Mg7FeRh3Cu3 (P63/mmc)

The starting structure is that of Mg5Rh2 (P63/mmc), with the Rh on one of its sites replaced by Fe, and the Mg on one of its sites replaced by Cu.

Method
VASP relaxed the atoms and the lattice in PBE, with PBE PAW potentials (Mg, Fe_pv, Cu, Rh_pv), a 520 eV cutoff, Gaussian smearing of 0.1 eV and 4×4×3 k-points along the computed cell's own vectors. The spins are collinear and spin–orbit coupling is left out, so no moment has an orbital part. An atom's moment is the part within a sphere round it, so the atoms' moments needn't add up to the cell's. In a test, such moments on V to Ni lay typically 0.2 to 0.4 μB from measured ordered moments. In a test, a search of spin orders like the one below ended with antiparallel spins for three in four known antiferromagnets, and with parallel ones for seven in eight ferromagnets.

Computing times, on virtual CPUs of a shared server
Method | k-points | Work | Runs | Total CPU time
PBE (VASP) | 4×4×3 | 1 cell of 28 atoms, relaxed | 3 | 72 min
A total includes any relaxation, mostly from another method's geometry, and further runs for band edges, spin states, other properties or references, whose cells and meshes can differ.

The PBE formation energy is against the pure elements, each relaxed by the same method, and has no fitted corrections. In a test on known compounds, such values lay typically 0.05 eV per atom from measured enthalpies, and over 0.18 in one case of ten. It doesn't show whether the crystal is stable against other compounds.

Structure
The crystal is hexagonal, P63/mmc (No. 194), with a = 8.204 Å, c = 8.026 Å. These and the sites are of the conventional cell, and the computed one has 28 atoms.

Element | Site | Position | Spin moment in PBE (μB)
Mg | 2a | 0, 0, 0 | 0.00
Mg | 12k | 0.4049, 0.2024, 0.0423 | −0.01
Fe | 2d | 2/3, 1/3, 1/4 | 2.15
Cu | 6h | 0.0391, 0.5196, 1/4 | 0.03
Rh | 6h | 0.1187, 0.2375, 1/4 | 0.05

Results
Net spin moment of the 28-atom cell: PBE gives 4.42 μB
Formation energy: PBE gives −0.037 eV/atom
Volume: PBE gives 16.71 Å³ per atom

In PBE the state given has parallel spins, and no gap or one of under 0.1 eV. Its spins started with sizes of 3 μB on Fe. The crystal was first relaxed from a start with parallel spins, and one other pattern of signs was then tried at that geometry. The first state is the one given. The other had antiparallel spins that cancel, and lay 3 meV per atom of Fe above it. So small a difference leaves the true order open. The relaxation kept the symmetry of the atoms and their starting spins. Any distortions of under 0.02 Å were then averaged out.